Relaxed structures from a DFT study of interstitial N in HfZrO4 (Cmmm)

They can include metastable forms and reference structures, such as a clean host or a free molecule. Learned potentials proposed many of the starting structures, and made any amorphous part.

A periodic cell (Hf12NO48Zr12, charge -3), relaxed in r2SCAN:
73
Lattice="6.855 -6.8707 0 -6.855 -6.8707 0 0 0 -9.7154" pbc="T T T"
O -4.787 -6.878 -9.703
O 2.063 -6.892 -9.673
O 1.313 -10.421 -9.648
O 1.32 -3.383 -9.646
O -0.062 -12.452 -8.097
Zr -0.101 -10.346 -8.098
O -3.432 -8.962 -8.097
O 3.475 -9.018 -8.099
O -0.037 -8.229 -8.098
Zr -3.364 -6.885 -8.098
Zr 3.407 -6.888 -8.1
O -0.046 -5.556 -8.098
O -3.426 -4.808 -8.098
O 3.484 -4.753 -8.099
Zr -0.097 -3.438 -8.098
O -0.053 -1.331 -8.098
O 1.313 -10.421 -6.547
Hf -3.437 -10.265 -6.466
O -4.786 -6.877 -6.491
O -2.085 -6.893 -6.464
Hf 0.019 -6.893 -6.476
O 2.065 -6.892 -6.522
Hf -3.444 -3.505 -6.468
O 1.321 -3.382 -6.548
Hf -0.009 -0.019 -6.463
O -1.35 -10.312 -6.427
O 4.777 -6.897 -6.444
O -1.351 -3.445 -6.426
O 3.141 -9.001 -5.037
O 3.201 -4.759 -5.016
O -0.055 -12.441 -4.853
O 0.013 -8.208 -4.868
O 0.012 -5.571 -4.882
Zr 0.108 -3.456 -4.851
O 0.018 -1.347 -4.859
Zr 0.113 -10.328 -4.847
O -3.402 -9.026 -4.817
Zr -3.511 -6.868 -4.81
Zr 3.484 -6.89 -4.769
O -3.385 -4.743 -4.833
O 1.408 -10.281 -3.24
O -1.254 -10.208 -3.24
Hf 3.605 -9.961 -3.241
N 4.566 -8.008 -3.24
O -4.821 -6.877 -3.24
O -2.103 -6.881 -3.24
Hf -0.034 -6.882 -3.24
Hf 6.399 -6.918 -3.239
O 2.008 -6.838 -3.242
O 4.564 -5.706 -3.241
Hf 3.577 -3.729 -3.238
O -1.242 -3.58 -3.24
O 1.414 -3.498 -3.24
O -3.403 -9.025 -1.663
Zr -3.513 -6.869 -1.67
Zr 3.482 -6.891 -1.714
O -0.055 -12.441 -1.627
Zr 0.112 -10.328 -1.633
O 0.014 -8.208 -1.613
O 0.011 -5.57 -1.599
O -3.386 -4.744 -1.648
Zr 0.107 -3.455 -1.629
O 0.017 -1.346 -1.62
O 3.201 -4.761 -1.462
O 3.142 -9.001 -1.444
O -1.351 -10.31 -0.053
O -1.351 -3.446 -0.054
Hf -3.438 -10.265 -0.015
O -2.085 -6.893 -0.017
Hf 0.017 -6.893 -0.006
O 4.777 -6.897 -0.04
Hf -3.444 -3.506 -0.015
Hf -0.009 -0.018 -0.016

A periodic cell (Hf12NO48Zr12, charge -1), relaxed in r2SCAN:
73
Lattice="6.855 -6.8707 0 -6.855 -6.8707 0 0 0 -9.7154" pbc="T T T"
O -1.313 -10.323 -9.682
O -2.114 -6.881 -9.699
Hf -0.038 -6.899 -9.714
O 4.75 -6.912 -9.704
O -1.309 -3.498 -9.688
O 0.005 -12.448 -8.096
Zr 0.055 -10.332 -8.096
O -3.416 -8.994 -8.097
O 3.42 -9.025 -8.097
O -0.002 -8.223 -8.097
Zr -3.486 -6.901 -8.098
Zr 3.417 -6.907 -8.096
O 0.003 -5.575 -8.097
O -3.426 -4.803 -8.096
O 3.416 -4.781 -8.096
Zr 0.055 -3.47 -8.096
O 0.007 -1.355 -8.097
Hf -3.392 -10.321 -6.476
O -1.312 -10.319 -6.51
O 1.373 -10.327 -6.455
O -4.801 -6.898 -6.46
O -2.114 -6.882 -6.496
Hf -0.039 -6.899 -6.481
O 2.051 -6.901 -6.463
O 4.752 -6.915 -6.49
Hf 6.817 -6.9 -6.473
Hf -3.392 -3.486 -6.472
O -1.31 -3.494 -6.503
O 1.374 -3.462 -6.457
O -0.017 -12.442 -4.862
Zr -0.005 -10.319 -4.863
O 3.571 -9.041 -4.92
O -0.113 -8.228 -4.897
O -0.041 -5.58 -4.874
O 3.557 -4.749 -4.913
Zr 0.001 -3.466 -4.859
O -0.015 -1.353 -4.856
O -3.422 -9.007 -4.842
Zr -3.43 -6.891 -4.849
Zr 3.364 -6.894 -4.832
O -3.424 -4.782 -4.83
O -1.328 -10.33 -3.239
O 1.359 -10.292 -3.238
Hf 3.44 -10.251 -3.237
N 2.062 -7.593 -3.244
O -4.789 -6.892 -3.239
O -2.086 -6.911 -3.24
Hf 0.014 -6.901 -3.24
O 4.766 -6.872 -3.238
Hf 6.828 -6.888 -3.239
O 2.088 -6.091 -3.24
O -1.325 -3.47 -3.239
O 1.36 -3.465 -3.239
Hf 3.446 -3.501 -3.239
O -0.016 -12.442 -1.617
Zr -0.005 -10.319 -1.616
O -3.42 -9.007 -1.635
O 3.577 -9.041 -1.554
O -0.114 -8.228 -1.582
Zr -3.429 -6.892 -1.63
Zr 3.363 -6.899 -1.649
O -0.041 -5.58 -1.605
O -3.424 -4.782 -1.648
O 3.552 -4.75 -1.567
Zr 0.001 -3.467 -1.619
O -0.015 -1.352 -1.622
Hf -3.393 -10.322 -0.004
O 1.373 -10.327 -0.024
O -4.801 -6.896 -0.019
O 2.05 -6.901 -0.014
Hf 6.817 -6.9 -0.005
Hf -3.391 -3.485 -0.003
O 1.373 -3.464 -0.02

A periodic cell (Hf12NO48Zr12, charge +1), relaxed in r2SCAN:
73
Lattice="6.855 -6.8707 0 -6.855 -6.8707 0 0 0 -9.7154" pbc="T T T"
Hf -3.423 -10.281 -9.714
Hf -3.421 -3.742 -9.579
O 3.427 -9.028 -8.177
O 0.022 -12.392 -8.094
Zr 0.01 -10.28 -8.115
O -3.427 -9.014 -8.106
O 0.01 -8.173 -8.141
Zr -3.435 -6.956 -8.097
Zr 3.429 -6.898 -8.124
O -0.015 -5.525 -8.098
O 3.419 -4.769 -8.129
Zr 0.005 -3.411 -8.113
O -0.017 -1.3 -8.142
O -3.422 -4.841 -7.959
Hf -0.007 -13.733 -6.497
O -1.342 -10.292 -6.501
O 1.344 -10.241 -6.499
Hf 3.431 -10.198 -6.5
O -2.076 -6.954 -6.504
O -4.787 -6.948 -6.501
Hf -0.001 -6.863 -6.501
O 2.088 -6.889 -6.494
O 4.762 -6.889 -6.499
Hf 3.431 -3.509 -6.499
O -1.34 -3.365 -6.504
O 1.347 -3.428 -6.492
O -3.429 -4.841 -5.075
O 0.01 -12.392 -4.896
Zr -0.002 -10.276 -4.889
O -3.432 -9.012 -4.901
O 0.015 -8.17 -4.853
Zr -3.428 -6.948 -4.911
Zr 3.42 -6.913 -4.864
O -0.042 -5.517 -4.907
O 3.45 -4.773 -4.873
Zr -0.004 -3.407 -4.887
O -0.015 -1.3 -4.854
O 3.431 -9.028 -4.849
Hf -3.425 -3.769 -3.41
Hf 0.001 -13.7 -3.26
Hf -3.426 -10.284 -3.294
O -1.34 -10.273 -3.257
O 1.386 -10.331 -3.255
O -4.763 -6.806 -3.271
O -2.102 -6.802 -3.271
Hf -0.007 -6.817 -3.265
O 2.049 -6.691 -3.288
O 1.34 -3.408 -3.26
O 4.787 -6.776 -3.249
O -1.388 -3.453 -3.247
N 3.377 -8.747 -2.305
O 3.426 -4.664 -1.651
O 0.017 -12.382 -1.642
Zr -0.001 -10.279 -1.639
O -3.427 -8.96 -1.647
O 0.037 -8.162 -1.648
Zr -3.434 -6.908 -1.639
Zr 3.407 -6.661 -1.629
O -0.022 -5.511 -1.636
O -3.427 -4.742 -1.633
Zr 0.006 -3.409 -1.636
O -0.033 -1.293 -1.636
O 3.489 -8.786 -1.051
Hf -0.01 -13.692 -0.018
O -1.34 -10.279 -0.027
O 1.385 -10.327 -0.03
O -4.765 -6.822 -0.016
O -2.097 -6.828 -0.016
Hf -0.004 -6.829 -0.02
O 2.063 -6.771 -0.014
O 4.784 -6.732 -0.007
O -1.37 -3.474 -0.021
O 1.348 -3.406 -0.027

A periodic cell (Hf12NO48Zr12, charge +1, atomic moments summing to 1.6 μB), relaxed in r2SCAN:
73
Lattice="6.855 -6.8707 0 -6.855 -6.8707 0 0 0 -9.7154" pbc="T T T"
Hf -3.426 -10.221 -9.703
Hf -3.426 -3.707 -9.587
O 3.43 -9.017 -8.159
O 0.011 -12.407 -8.098
Zr -0.003 -10.297 -8.121
O -3.429 -8.994 -8.084
O 0.023 -8.183 -8.142
Zr -3.429 -6.935 -8.093
Zr 3.425 -6.885 -8.127
O 0 -5.54 -8.099
O 3.42 -4.753 -8.144
Zr 0.007 -3.427 -8.116
O -0.025 -1.313 -8.142
O -3.431 -4.823 -7.981
O -1.353 -10.309 -6.509
O 1.341 -10.255 -6.504
Hf 3.427 -10.207 -6.507
O -4.788 -6.935 -6.502
O -2.068 -6.935 -6.505
Hf 0.009 -6.874 -6.499
O 2.098 -6.883 -6.493
O 4.755 -6.884 -6.496
Hf 6.845 -6.875 -6.499
Hf 3.425 -3.522 -6.5
O -1.344 -3.384 -6.504
O 1.349 -3.438 -6.497
O -3.425 -4.836 -5.058
O -0.008 -12.412 -4.9
Zr -0.012 -10.299 -4.891
O -3.428 -8.998 -4.916
O 3.423 -9.025 -4.855
O 0.023 -8.185 -4.856
Zr -3.427 -6.942 -4.915
Zr 3.428 -6.898 -4.856
O -0.006 -5.537 -4.9
O 3.431 -4.76 -4.855
Zr 0.001 -3.427 -4.886
O -0.025 -1.314 -4.857
Hf -3.43 -3.738 -3.438
Hf -0.001 -13.712 -3.264
O 1.359 -10.398 -3.285
O -1.35 -10.268 -3.256
Hf -3.431 -10.231 -3.299
O -4.763 -6.816 -3.275
O -2.094 -6.814 -3.274
Hf 0 -6.838 -3.265
O -1.373 -3.501 -3.27
O 1.342 -3.399 -3.255
O 4.772 -6.763 -3.236
O 2.08 -6.737 -3.245
N 3.357 -8.796 -2.26
O 0.003 -12.398 -1.642
Zr 0.012 -10.292 -1.649
O -3.429 -8.924 -1.645
O 0.039 -8.176 -1.646
Zr -3.429 -6.873 -1.644
Zr 3.429 -6.548 -1.62
O -0.005 -5.528 -1.642
O -3.429 -4.714 -1.646
O 3.426 -4.605 -1.642
Zr -0.014 -3.422 -1.641
O -0.042 -1.305 -1.64
O 3.501 -8.773 -1.005
Hf -0.004 -13.709 -0.019
O 1.37 -10.358 -0.023
O -1.345 -10.269 -0.034
O -4.763 -6.819 -0.017
O -2.092 -6.822 -0.016
Hf 0.002 -6.84 -0.021
O 2.079 -6.75 -0.029
O 4.779 -6.719 -0.017
O -1.361 -3.511 -0.009
O 1.347 -3.396 -0.032

A periodic cell (Hf12NO48Zr12, charge +3), relaxed in r2SCAN:
73
Lattice="6.855 -6.8707 0 -6.855 -6.8707 0 0 0 -9.7154" pbc="T T T"
O 1.394 -10.351 -9.711
Hf -3.417 -10.255 -9.714
O -1.317 -10.345 -9.677
N -5.331 -5.867 -8.848
O 0.289 -12.617 -8.521
Zr 0.016 -10.139 -8.094
O -3.408 -8.901 -8.111
O 3.349 -8.923 -8.074
O 0.002 -8.173 -8.073
Zr 3.314 -6.8 -8.084
O -0.074 -5.58 -8.126
O -3.088 -4.666 -8.139
O 3.405 -4.715 -8.106
Zr 0.032 -3.517 -8.07
Zr -3.192 -6.784 -7.967
O 0.077 -1.37 -8.048
O 4.821 -6.848 -6.554
O -1.308 -10.373 -6.525
O 1.376 -10.422 -6.54
Hf -3.404 -10.268 -6.482
O -4.76 -6.835 -6.536
O 1.358 -3.467 -6.493
Hf -3.382 -3.391 -6.48
O -1.3 -3.369 -6.456
O -2.047 -6.861 -6.388
Hf 0.053 -6.84 -6.43
O 2.086 -6.824 -6.439
Hf 0.005 -0.21 -6.362
O 0.024 -12.486 -4.921
Zr 0.05 -10.376 -4.876
O -3.438 -8.95 -4.862
O 3.445 -8.964 -4.852
O 0.032 -8.26 -4.908
Zr 3.519 -6.838 -4.87
O -3.412 -4.744 -4.881
O 3.471 -4.732 -4.879
Zr -3.537 -6.835 -4.847
O -0.004 -5.598 -4.83
Zr 0.013 -3.52 -4.842
O 0.049 -1.368 -4.812
O -1.308 -10.372 -3.254
Hf -3.389 -10.287 -3.257
Hf 0.026 -7.016 -3.269
O -2.07 -6.893 -3.297
O 2.067 -6.856 -3.308
O 1.385 -3.527 -3.255
Hf 0.003 -13.667 -3.209
O 1.354 -10.438 -3.223
O -4.752 -6.767 -3.18
O 4.768 -6.842 -3.219
O -1.329 -3.509 -3.245
Hf -3.403 -3.424 -3.241
O 0.084 -1.469 -1.878
O 3.4 -8.937 -1.666
Zr -3.26 -6.835 -1.726
Zr 3.303 -6.803 -1.678
Zr 0.074 -3.58 -1.687
Zr -0.007 -10.48 -1.605
O -3.445 -8.927 -1.617
O -0.014 -8.28 -1.623
O -0.069 -5.641 -1.639
O 3.433 -4.72 -1.616
O -0.121 -12.584 -1.512
O -3.335 -4.738 -1.541
Hf -0.435 -0.689 -0.153
O -1.242 -2.907 -0.056
Hf 3.472 -10.18 -0.007
O -2.124 -6.913 -0.001
Hf -0.021 -6.932 -0.048
O 4.624 -6.9 -0.007
O -5.149 -6.778 -0.016
O 2.014 -6.84 -0.014
O 1.35 -3.454 -0.01

A periodic cell (Hf12NO48Zr12, charge -2, atomic moments summing to 0.8 μB), relaxed in r2SCAN:
73
Lattice="6.855 -6.8707 0 -6.855 -6.8707 0 0 0 -9.7154" pbc="T T T"
O 1.309 -10.39 -9.663
O -4.774 -6.871 -9.697
O 2.07 -6.897 -9.691
O 1.312 -3.402 -9.656
O -0.046 -12.438 -8.098
Zr -0.089 -10.334 -8.098
O -3.437 -8.969 -8.097
O 3.452 -9.025 -8.099
O -0.041 -8.216 -8.098
Zr -3.362 -6.889 -8.098
Zr 3.403 -6.893 -8.1
O -0.044 -5.558 -8.098
O -3.424 -4.805 -8.097
O 3.46 -4.759 -8.098
Zr -0.095 -3.439 -8.098
O -0.038 -1.334 -8.098
O 1.309 -10.389 -6.532
Hf -3.451 -10.279 -6.471
O -4.774 -6.871 -6.498
Hf 0.016 -6.886 -6.473
O 2.071 -6.897 -6.505
O 4.78 -6.899 -6.458
Hf -3.452 -3.503 -6.471
O 1.312 -3.402 -6.54
Hf 0.002 -0.016 -6.475
O -1.364 -10.309 -6.438
O -2.087 -6.89 -6.448
O -1.365 -3.449 -6.432
O 3.2 -9.017 -4.991
O 3.227 -4.762 -4.992
O -0.021 -12.433 -4.868
Zr 0.066 -10.319 -4.857
O 0.006 -8.206 -4.865
O 0 -5.561 -4.868
Zr 0.079 -3.44 -4.859
O 0.064 -1.34 -4.88
O -3.431 -9.028 -4.81
Zr -3.505 -6.888 -4.818
Zr 3.495 -6.895 -4.795
O -3.423 -4.748 -4.807
O -1.299 -10.257 -3.241
O 1.372 -10.296 -3.239
Hf 3.507 -10.091 -3.24
N 4.68 -7.881 -3.241
O -4.847 -6.884 -3.24
O -2.11 -6.887 -3.24
Hf -0.02 -6.877 -3.24
O 2.035 -6.868 -3.24
Hf 6.586 -6.886 -3.24
O 4.618 -5.83 -3.24
Hf 3.519 -3.68 -3.239
O -1.3 -3.47 -3.241
O 1.38 -3.496 -3.239
O -3.43 -9.028 -1.669
Zr -3.504 -6.888 -1.662
Zr 3.495 -6.895 -1.688
O -3.423 -4.748 -1.673
O -0.021 -12.433 -1.613
Zr 0.065 -10.319 -1.623
O 0.005 -8.206 -1.617
O 0 -5.561 -1.614
Zr 0.076 -3.439 -1.62
O 0.062 -1.34 -1.6
O 3.201 -9.016 -1.488
O 3.227 -4.763 -1.486
Hf -3.452 -10.278 -0.009
O -1.365 -10.308 -0.043
O -2.087 -6.889 -0.033
Hf 0.016 -6.885 -0.009
O 4.781 -6.899 -0.025
Hf -3.453 -3.504 -0.01
O -1.365 -3.45 -0.048
Hf 0.002 -0.014 -0.005

A periodic cell (Hf12NO48Zr12, atomic moments summing to 0.8 μB), relaxed in r2SCAN:
73
Lattice="6.855 -6.8707 0 -6.855 -6.8707 0 0 0 -9.7154" pbc="T T T"
O -1.324 -10.323 -9.69
O -2.102 -6.892 -9.702
O 4.764 -6.91 -9.687
Hf -3.402 -3.482 -9.713
O -1.322 -3.478 -9.69
Hf 3.451 -3.458 -9.714
Hf 0 -0.025 -9.713
O 0.014 -12.444 -8.098
Zr 0.042 -10.326 -8.097
O -3.424 -9.004 -8.095
O 3.41 -9.015 -8.095
O 0.021 -8.215 -8.098
Zr -3.448 -6.905 -8.098
Zr 3.353 -6.906 -8.102
O 0.021 -5.574 -8.098
O -3.425 -4.802 -8.095
O 3.411 -4.793 -8.096
Zr 0.041 -3.465 -8.097
O 0.019 -1.349 -8.097
Hf -3.403 -10.328 -6.478
O -1.324 -10.327 -6.502
O 1.367 -10.327 -6.457
O -4.788 -6.897 -6.468
O -2.102 -6.89 -6.493
Hf -0.024 -6.893 -6.479
O 4.764 -6.909 -6.509
Hf -3.402 -3.484 -6.479
O -1.322 -3.476 -6.5
O 1.366 -3.464 -6.457
Hf 0.003 -0.025 -6.482
O 2.077 -6.894 -6.431
O -0.017 -12.443 -4.863
Zr -0.003 -10.321 -4.861
O -3.424 -9.009 -4.852
O 3.535 -9.026 -4.905
O -0.091 -8.219 -4.893
Zr -3.434 -6.895 -4.862
Zr 3.51 -6.899 -4.894
O -0.062 -5.574 -4.876
O 3.521 -4.771 -4.887
Zr -0.003 -3.463 -4.859
O -0.022 -1.344 -4.859
O -3.423 -4.784 -4.837
O -1.336 -10.323 -3.24
O 1.355 -10.307 -3.238
Hf 3.436 -10.293 -3.236
N 2.012 -7.566 -3.231
O -4.784 -6.896 -3.24
O -2.115 -6.921 -3.239
Hf -0.068 -6.893 -3.242
O 4.775 -6.87 -3.242
O 2.012 -6.171 -3.227
O -1.338 -3.463 -3.24
O 1.355 -3.467 -3.238
Hf 3.44 -3.472 -3.236
Hf 0.013 -0.018 -3.239
O -0.017 -12.443 -1.617
Zr -0.005 -10.322 -1.616
O -3.425 -9.008 -1.625
O 3.545 -9.029 -1.569
O -0.086 -8.218 -1.591
Zr -3.436 -6.895 -1.616
Zr 3.505 -6.899 -1.595
O -0.068 -5.573 -1.605
O -3.423 -4.785 -1.638
O 3.531 -4.768 -1.587
Zr -0.006 -3.462 -1.618
O -0.022 -1.345 -1.621
O 2.076 -6.894 -0.051
O 1.367 -10.327 -0.021
O -4.789 -6.896 -0.011
Hf -0.023 -6.892 -0.003
O 1.366 -3.464 -0.022

A periodic cell (Hf12NO48Zr12, charge +2, atomic moments summing to 0.8 μB), relaxed in r2SCAN:
73
Lattice="6.855 -6.8707 0 -6.855 -6.8707 0 0 0 -9.7154" pbc="T T T"
O -1.325 -10.354 -9.695
Hf -3.423 -10.281 -9.713
Hf 3.465 -10.246 -9.709
O 1.348 -3.443 -9.714
N -5.163 -5.826 -8.809
O 0.388 -12.571 -8.429
Zr 0.022 -10.173 -8.114
O -3.394 -8.927 -8.11
O 3.372 -8.94 -8.084
O -0.007 -8.183 -8.085
Zr 3.32 -6.833 -8.089
O -0.039 -5.58 -8.118
O -3.057 -4.668 -8.081
O 3.404 -4.736 -8.105
Zr -0.021 -3.505 -8.095
O -0.026 -1.364 -8.105
Zr -3.293 -6.798 -7.998
O 4.806 -6.841 -6.552
O -1.312 -10.378 -6.529
O 1.376 -10.387 -6.53
Hf -3.416 -10.274 -6.489
O -4.773 -6.912 -6.469
Hf -3.377 -3.398 -6.472
O 1.356 -3.441 -6.502
O -2.066 -6.858 -6.418
O 2.078 -6.853 -6.445
Hf 0.023 -6.85 -6.449
O -1.299 -3.356 -6.434
Hf 0.007 -0.196 -6.411
O 0.003 -12.473 -4.94
Zr 0.035 -10.361 -4.886
O -3.403 -8.969 -4.856
O 0.003 -8.245 -4.899
Zr 3.505 -6.847 -4.875
O -3.413 -4.751 -4.874
O 3.446 -4.742 -4.877
O 3.451 -8.964 -4.837
Zr -3.492 -6.85 -4.847
O -0.004 -5.591 -4.842
Zr 0.033 -3.504 -4.849
O 0.015 -1.355 -4.824
Hf -0.004 -13.668 -3.253
O -1.314 -10.366 -3.257
Hf 0.014 -6.98 -3.262
O -2.077 -6.882 -3.257
O 2.069 -6.872 -3.303
O 1.382 -3.482 -3.251
O 1.353 -10.4 -3.241
Hf -3.396 -10.304 -3.249
O -4.773 -6.815 -3.212
O 4.765 -6.832 -3.225
O -1.326 -3.51 -3.249
Hf -3.4 -3.435 -3.236
O 0.009 -1.422 -1.812
Zr -3.325 -6.854 -1.698
Zr 3.315 -6.843 -1.669
Zr 0.048 -3.551 -1.657
Zr 0.009 -10.413 -1.618
O 3.436 -8.961 -1.647
O -3.447 -8.948 -1.615
O -0.026 -8.258 -1.63
O -0.026 -5.621 -1.643
O -3.41 -4.76 -1.566
O 3.428 -4.744 -1.615
O -0.077 -12.535 -1.545
Hf -0.313 -0.407 -0.163
O -1.297 -3.227 -0.061
O 1.371 -10.259 -0.014
O -2.121 -6.887 -0.004
Hf -0.032 -6.914 -0.04
O 2.019 -6.862 -0.019
O 4.65 -6.892 -0.009
O -5.014 -6.838 -0.019

A periodic cell (Hf12NO48Zr12, charge +3), relaxed in r2SCAN:
73
Lattice="6.855 -6.8707 0 -6.855 -6.8707 0 0 0 -9.7154" pbc="T T T"
O 1.4 -10.347 -9.672
Hf 3.485 -10.207 -9.693
O -4.844 -6.845 -9.69
O -2.133 -6.818 -9.714
O 2.019 -6.738 -9.704
O -1.298 -3.39 -9.71
O -0.047 -12.43 -8.15
O -3.393 -8.923 -8.152
Zr 0.147 -3.474 -8.211
Zr 0.003 -10.304 -8.144
O 0.024 -8.217 -8.146
Zr -3.48 -6.792 -8.11
Zr 3.343 -6.772 -8.088
O 3.514 -4.694 -8.082
O -0.026 -1.353 -8.054
O 3.393 -8.914 -8.038
O -0.103 -5.543 -8.026
O -3.306 -4.683 -8.043
Hf -0.045 -13.629 -6.594
O 1.493 -3.515 -6.578
O 1.355 -10.383 -6.489
O -1.271 -10.33 -6.465
Hf 3.314 -10.269 -6.458
Hf -3.261 -10.125 -6.547
O -2.151 -6.979 -6.493
Hf -0.11 -7.038 -6.498
O -4.843 -6.856 -6.463
O 4.725 -6.806 -6.497
O 1.973 -6.626 -6.361
O -1.236 -3.047 -6.184
N -0.434 -2.775 -5.224
O -0.307 -1.527 -4.971
O -3.415 -8.945 -4.858
O 0.019 -8.308 -4.856
Zr 3.493 -6.915 -4.857
Zr -3.465 -6.816 -4.855
O -0.275 -5.733 -4.86
O -3.384 -4.723 -4.877
O 3.319 -4.669 -4.853
O -0.049 -12.535 -4.849
Zr 0.06 -10.396 -4.822
O 3.348 -8.946 -4.845
Zr 1.232 -4.494 -4.841
O 1.972 -6.609 -3.364
O -4.838 -6.876 -3.258
O 1.375 -10.396 -3.236
O -1.261 -10.313 -3.219
Hf -3.264 -10.123 -3.152
O -2.159 -6.95 -3.204
Hf -0.118 -7.039 -3.204
O 4.736 -6.877 -3.218
O 1.484 -3.465 -3.165
Hf -3.368 -3.417 -3.21
O -1.39 -3.392 -3.178
Hf -0.036 -13.688 -3.125
O -0.068 -5.585 -1.671
Zr -0.066 -3.473 -1.735
O -0.029 -12.453 -1.591
Zr 0.122 -10.321 -1.587
O -3.403 -8.92 -1.557
O 3.338 -8.915 -1.617
O 0.037 -8.228 -1.559
Zr -3.507 -6.792 -1.589
Zr 3.326 -6.788 -1.62
O -3.428 -4.707 -1.576
O 3.509 -4.703 -1.646
O -0.002 -1.343 -1.631
Hf -3.37 -10.306 -0.009
O -1.296 -10.314 -0.024
O 4.69 -6.868 -0.003
Hf -0.072 -6.805 -0.003
O 1.378 -3.489 -0.018
Hf -0.081 -0.102 -0.002

A periodic cell (Hf12NO48Zr12, charge +2, atomic moments summing to 0.8 μB), relaxed in r2SCAN:
73
Lattice="6.855 -6.8707 0 -6.855 -6.8707 0 0 0 -9.7154" pbc="T T T"
O -2.026 -6.835 -9.711
Hf 0.063 -6.731 -9.69
Hf 3.333 -3.455 -9.689
Hf 0.047 -0.054 -9.664
O -1.431 -10.321 -9.509
O 0.093 -12.393 -8.143
Zr 0.136 -10.277 -8.119
O -3.483 -8.97 -8.11
O 3.382 -8.983 -8.102
O 0.056 -8.152 -8.14
Zr -3.4 -6.864 -8.126
Zr 3.451 -6.875 -8.114
O 0.042 -5.504 -8.058
O 3.382 -4.763 -8.104
O -3.521 -4.733 -8.12
Zr -0.085 -3.422 -8.101
O 0.026 -1.3 -8.116
Hf 0.049 -13.669 -6.521
O -1.35 -10.301 -6.529
Hf 3.401 -10.309 -6.47
O -4.733 -6.859 -6.489
O -2.033 -6.876 -6.521
Hf 0.051 -6.918 -6.487
O 2.124 -6.875 -6.482
O 4.813 -6.86 -6.504
O -1.374 -3.409 -6.465
O 1.327 -3.396 -6.516
Hf 3.396 -3.43 -6.51
O 1.324 -10.271 -6.422
O 0.022 -12.398 -4.913
Zr -0.159 -10.293 -4.948
O -3.344 -9.003 -4.908
Zr -3.365 -6.895 -4.89
Zr 3.486 -6.86 -4.877
O 0.048 -5.514 -4.917
O 3.412 -4.744 -4.862
Zr 0.054 -3.437 -4.907
O 0.039 -1.313 -4.947
O 3.359 -8.993 -4.819
O 0.057 -8.196 -4.802
O -3.485 -4.761 -4.836
Hf 0.103 -0.103 -3.379
O -1.386 -10.318 -3.288
O -4.653 -7.205 -3.272
O 4.862 -6.854 -3.259
O -2.01 -6.785 -3.279
Hf 0.069 -6.732 -3.273
O -1.331 -3.397 -3.284
Hf 3.373 -3.414 -3.268
O 2.134 -6.808 -3.249
Hf -3.303 -3.445 -3.243
O 1.326 -3.348 -3.229
O 1.171 -10.689 -2.913
N 0.989 -11.986 -2.523
O 3.4 -8.975 -1.669
Zr -3.331 -6.874 -1.653
O -3.064 -9.025 -1.589
O 0.024 -8.043 -1.64
Zr 3.493 -6.847 -1.649
O 0.026 -5.448 -1.629
O -3.367 -4.76 -1.623
O 3.425 -4.732 -1.634
Zr -0.052 -3.365 -1.606
O 0.001 -1.228 -1.646
O 0.037 -12.089 -1.544
Zr -0.511 -9.92 -1.492
O 1.24 -10.168 -0.113
O -4.739 -6.884 -0.085
Hf 3.32 -10.275 -0.028
O 2.126 -6.829 -0.033
O 4.835 -6.825 -0.022
O -1.399 -3.377 -0.005
O 1.291 -3.363 -0.019

A periodic cell (Hf12NO48Zr12, charge +1, atomic moments summing to 1.6 μB), relaxed in r2SCAN:
73
Lattice="6.855 -6.8707 0 -6.855 -6.8707 0 0 0 -9.7154" pbc="T T T"
Hf -3.44 -10.285 -9.696
O -1.35 -10.285 -9.665
Hf 3.407 -10.267 -9.707
O 4.791 -6.889 -9.689
O -2.093 -6.823 -9.691
O 2.068 -6.846 -9.683
O -1.353 -3.381 -9.705
O 1.323 -3.399 -9.707
O 0.495 -12.243 -8.538
Zr -0.009 -10.011 -8.086
O -3.44 -8.965 -8.082
O 3.406 -8.966 -8.074
O -0.033 -8.058 -8.08
Zr -3.465 -6.856 -8.095
Zr 3.422 -6.855 -8.057
O -0.018 -5.492 -8.076
O -3.467 -4.739 -8.096
O 3.42 -4.743 -8.062
Zr -0.017 -3.429 -8.08
O -0.016 -1.28 -8.079
N -0.488 -12.31 -7.719
Hf -3.445 -10.275 -6.455
O 1.316 -10.286 -6.497
Hf 3.408 -10.291 -6.462
O -1.364 -10.16 -6.459
O -4.843 -6.89 -6.469
O -2.115 -6.839 -6.471
O 2.046 -6.834 -6.467
O 4.738 -7 -6.404
Hf -0.036 -6.794 -6.431
O -1.357 -3.395 -6.449
O 1.315 -3.374 -6.448
Hf -0.042 -0.254 -6.3
O -0.027 -12.451 -4.887
Zr -0.013 -10.317 -4.857
O 0.002 -8.191 -4.865
O -3.463 -4.753 -4.858
O 3.422 -4.753 -4.864
O -3.466 -8.97 -4.822
O 3.369 -8.987 -4.825
Zr -3.462 -6.862 -4.847
Zr 3.373 -6.873 -4.823
O -0.02 -5.555 -4.809
Zr -0.017 -3.495 -4.811
O -0.028 -1.376 -4.695
Hf -0.026 -13.638 -3.212
O -1.349 -10.325 -3.234
O 1.31 -10.321 -3.216
Hf 3.4 -10.313 -3.222
O -2.1 -6.871 -3.246
Hf -0.028 -6.941 -3.223
O 2.049 -6.879 -3.192
O -4.797 -6.823 -3.22
O 4.748 -6.82 -3.219
O -1.376 -3.483 -3.22
O 1.338 -3.478 -3.217
Hf 3.418 -3.443 -3.225
O -0.017 -1.363 -1.715
O -0.018 -12.437 -1.554
Zr -0.023 -10.305 -1.588
O -3.408 -8.987 -1.616
O 3.439 -8.968 -1.626
O -0.059 -8.182 -1.579
Zr -3.425 -6.869 -1.613
Zr 3.409 -6.859 -1.593
O -0.02 -5.551 -1.635
O -3.471 -4.75 -1.579
O 3.422 -4.75 -1.583
Zr -0.018 -3.485 -1.626
Hf -0.009 -0.222 -0.125
O 1.334 -10.12 -0.007
O -4.784 -6.993 -0.028
Hf -0.013 -6.787 -0.013
